Relaxed structures: Zn2SSe

In Zn2SSe, one Zn atom in 18 (next to 3 S and 1 Se) was replaced by Li, Ga or Cd. All runs used one cell of 36 atoms, in which the atoms and the lattice relaxed.

Li substituting for Zn (next to 3 S and 1 Se) in Zn2SSe (P3m1), 1 in 18, relaxed in PBEsol:
{"group": "R3m", "cell": {"a": 11.594, "c": 19.223}, "sites": [["Li", "3a", 0, 0, 0.8264], ["S", "9b", 0.106, 0.553, 0.4579], ["S", "9b", 0.1108, 0.5554, 0.793], ["S", "9b", 0.1109, 0.5554, 0.1262], ["Se", "3a", 0, 0, 0.2912], ["Se", "3a", 0, 0, 0.6248], ["Se", "3a", 0, 0, 0.9565], ["Se", "18c", 0.0001, 0.3344, 0.6238], ["Zn", "3a", 0, 0, 0.1629], ["Zn", "3a", 0, 0, 0.4973], ["Zn", "9b", 0.1087, 0.5544, 0.3395], ["Zn", "9b", 0.1091, 0.2181, 0.0062], ["Zn", "9b", 0.1104, 0.5552, 0.0059], ["Zn", "18c", 0.0002, 0.336, 0.4957]]}

Ga substituting for Zn (next to 3 S and 1 Se) in Zn2SSe (P3m1), 1 in 18, spin-polarized, relaxed in PBEsol:
{"group": "R3m", "cell": {"a": 11.705, "c": 19.134}, "sites": [["Ga", "3a", 0, 0, 0.8266], ["S", "9b", 0.0992, 0.5496, 0.4579], ["S", "9b", 0.1109, 0.2217, 0.4598], ["S", "9b", 0.1109, 0.2218, 0.1258], ["Se", "3a", 0, 0, 0.2914], ["Se", "3a", 0, 0, 0.6265], ["Se", "3a", 0, 0, 0.9601], ["Se", "18c", 0, 0.3325, 0.2912], ["Zn", "3a", 0, 0, 0.163], ["Zn", "3a", 0, 0, 0.4979], ["Zn", "9b", 0.1087, 0.5544, 0.3367], ["Zn", "9b", 0.1098, 0.5549, 0.6712], ["Zn", "9b", 0.1108, 0.2216, 0.3382], ["Zn", "18c", 0.0031, 0.3335, 0.1634]]}

Cd substituting for Zn (next to 3 S and 1 Se) in Zn2SSe (P3m1), 1 in 18, relaxed in PBEsol:
{"group": "R3m", "cell": {"a": 11.692, "c": 19.199}, "sites": [["Cd", "3a", 0, 0, 0.83], ["S", "9b", 0.0973, 0.5486, 0.4562], ["S", "9b", 0.111, 0.5555, 0.7932], ["S", "9b", 0.1111, 0.2221, 0.4593], ["Se", "3a", 0, 0, 0.2916], ["Se", "3a", 0, 0, 0.6253], ["Se", "3a", 0, 0, 0.9652], ["Se", "18c", 0.0012, 0.334, 0.9574], ["Zn", "3a", 0, 0, 0.1636], ["Zn", "3a", 0, 0, 0.4971], ["Zn", "9b", 0.1086, 0.5543, 0.6725], ["Zn", "9b", 0.1087, 0.5544, 0.3358], ["Zn", "9b", 0.1111, 0.2222, 0.3379], ["Zn", "18c", 0.0022, 0.3334, 0.1633]]}
